Relaxed structures: Zr3Cr2C2N3

In Zr3Cr2C2N3, every Zr atom was replaced by Ti, Mo or Hf. Each began in the structure of Zr3Cr2C2N3, and the atoms and the lattice relaxed within its symmetry.

Zr3Cr2C2N3 (I4mm), spin-polarized, relaxed in PBEsol (VASP):
{"group": "I4mm", "cell": {"a": 3.154, "c": 22.133}, "sites": [["C", "2a", 0, 0, 0.3988], ["C", "2a", 0, 0, 0.9962], ["Cr", "2a", 0, 0, 0.7006], ["Cr", "2a", 0, 0, 0.9022], ["N", "2a", 0, 0, 0.2004], ["N", "2a", 0, 0, 0.6057], ["N", "2a", 0, 0, 0.7971], ["Zr", "2a", 0, 0, 0.1028], ["Zr", "2a", 0, 0, 0.2996], ["Zr", "2a", 0, 0, 0.4968]]}

Mo3Cr2C2N3 (I4mm), spin-polarized, unstable to distortion according to a learned potential, relaxed in PBEsol (VASP):
{"group": "I4mm", "cell": {"a": 2.969, "c": 21.489}, "sites": [["C", "2a", 0, 0, 0.4007], ["C", "2a", 0, 0, 0.9926], ["Cr", "2a", 0, 0, 0.7047], ["Cr", "2a", 0, 0, 0.8958], ["Mo", "2a", 0, 0, 0.092], ["Mo", "2a", 0, 0, 0.3034], ["Mo", "2a", 0, 0, 0.4971], ["N", "2a", 0, 0, 0.2], ["N", "2a", 0, 0, 0.6125], ["N", "2a", 0, 0, 0.8012]]}

Hf3Cr2C2N3 (I4mm), spin-polarized, relaxed in PBEsol (VASP):
{"group": "I4mm", "cell": {"a": 3.119, "c": 21.977}, "sites": [["C", "2a", 0, 0, 0.3986], ["C", "2a", 0, 0, 0.998], ["Cr", "2a", 0, 0, 0.7005], ["Cr", "2a", 0, 0, 0.9021], ["Hf", "2a", 0, 0, 0.1026], ["Hf", "2a", 0, 0, 0.2995], ["Hf", "2a", 0, 0, 0.4966], ["N", "2a", 0, 0, 0.2002], ["N", "2a", 0, 0, 0.6047], ["N", "2a", 0, 0, 0.7971]]}

Ti3Cr2C2N3 (I4mm), held on the lattice of Zr3Cr2C2N3, spin-polarized, relaxed in r2SCAN (VASP):
{"group": "I4mm", "cell": {"a": 3.192, "c": 22.44}, "sites": [["C", "2a", 0, 0, 0.399], ["C", "2a", 0, 0, 0.9996], ["Cr", "2a", 0, 0, 0.6977], ["Cr", "2a", 0, 0, 0.9028], ["N", "2a", 0, 0, 0.194], ["N", "2a", 0, 0, 0.6018], ["N", "2a", 0, 0, 0.8006], ["Ti", "2a", 0, 0, 0.1001], ["Ti", "2a", 0, 0, 0.3081], ["Ti", "2a", 0, 0, 0.4964]]}

Ti3Cr2C2N3 (I4mm), held on the lattice of Zr3Cr2C2N3, spin-polarized, relaxed in PBEsol (VASP):
{"group": "I4mm", "cell": {"a": 3.154, "c": 22.133}, "sites": [["C", "2a", 0, 0, 0.3994], ["C", "2a", 0, 0, 0.9985], ["Cr", "2a", 0, 0, 0.6986], ["Cr", "2a", 0, 0, 0.9036], ["N", "2a", 0, 0, 0.1977], ["N", "2a", 0, 0, 0.6022], ["N", "2a", 0, 0, 0.7989], ["Ti", "2a", 0, 0, 0.1], ["Ti", "2a", 0, 0, 0.3038], ["Ti", "2a", 0, 0, 0.4973]]}
